Relaxed structures: Mg2BiPO6

In Mg2BiPO6, a fraction x of the P atoms was replaced by As. Every composition used one cell of 20 atoms with 2 of these sites, and the atoms and the lattice relaxed.

Mg2BiPO6 (Cmcm), relaxed in r2SCAN:
{"group": "Cmcm", "cell": {"a": 7.802, "b": 11.938, "c": 5.284}, "sites": [["Bi", "4c", 0, 0.0969, 0.75], ["Mg", "8g", 0.1954, 0.4037, 0.75], ["O", "8e", 0.1712, 0, 0], ["O", "8f", 0, 0.3764, 0.0079], ["O", "8g", 0.1622, 0.2309, 0.25], ["P", "4c", 0, 0.302, 0.25]]}

Mg4Bi2AsPO12 (Amm2), relaxed in PBEsol:
{"group": "Amm2", "cell": {"a": 5.344, "b": 7.877, "c": 12.083}, "sites": [["As", "2a", 0, 0, 0.3032], ["Bi", "2a", 0, 0, 0.9018], ["Bi", "2b", 0.5, 0, 0.0928], ["Mg", "4d", 0, 0.1919, 0.592], ["Mg", "4e", 0.5, 0.1995, 0.4038], ["O", "4c", 0.2578, 0, 0.3858], ["O", "4c", 0.2586, 0, 0.6243], ["O", "4d", 0, 0.1797, 0.2297], ["O", "4e", 0.5, 0.1614, 0.7691], ["O", "8f", 0.2491, 0.1701, 0.9987], ["P", "2b", 0.5, 0, 0.6981]]}
